Ru2Al2Co (R3m)

Ru2Al2Co was modelled from Ru2Rh2Co (R3m; itself made from Rh by substitution) by replacing Rh by Al.

Method
Structure relaxed by PBEsol in the program VASP. Also run on that structure: r2SCAN (VASP). Relaxed separately: the machine-learned potential MACE-MPA-0.

Computing times, on virtual CPUs of a shared Intel Xeon server
Method | k-points | One run
PBEsol (VASP) | 15×15×15 | not given
r2SCAN (VASP) | 15×15×15 | not given
MACE-MPA-0 | n/a | under 1 s on 1 CPU
PBEsol+DMFT (w2dynamics) | 14×14×14 | 19 min on 8 CPUs
One run is the wall time to compute the 5-atom cell from scratch, at fixed geometry with those k-points, plus any analysis of its bands, orbitals and charges, which differs between methods. DMFT's k-points and times are for primitive cells, which can have fewer atoms, and one run covers its bands and all the iterations of its loop.

The density of states is a broadened average over interpolated bands, and can be 20% or more from the value at the Fermi level itself. The spins were started parallel, and another order may lie lower.

Structure
The crystal is trigonal, R3m (No. 160, hexagonal axes), with a = 2.711 Å, c = 31.306 Å. Its sites are Co 3a (0, 0, 0.4001); Ru 3a (0, 0, 0.0023), 3a (0, 0, 0.6018); Al 3a (0, 0, 0.7934), 3a (0, 0, 0.2024).

Properties
Property | PBEsol | MACE-MPA-0 | r2SCAN
Formation energy (eV/atom) | −0.041 | −0.046 | n/a
Spin moment per atom (μB) | 0.16 | n/a | 0.34
Volume per atom (Å³) | 13.29 | 13.73 | n/a
Bulk modulus (GPa) | n/a | 175 | n/a
Density of states at E_F (states/eV per atom) | 0.92 | n/a | 0.61

It has no band gap in PBEsol, and the states at the Fermi level are mainly Ru d and Co d. In Quantum ESPRESSO, PBEsol converged to another spin state. Dynamical mean-field theory (PBEsol+DMFT in w2dynamics; U = 7.3 eV and J = 0.88 eV on Co d; U = 4.7 eV and J = 0.62 eV on Ru d) describes the paramagnet at 600 K. Such results depend on U and J. The paramagnet is a Fermi liquid. It has a mass enhancement of 1.5 and no large unscreened d moment.

Stability
At 0 K, MACE-MPA-0 finds no imaginary vibration in a supercell of 80 atoms.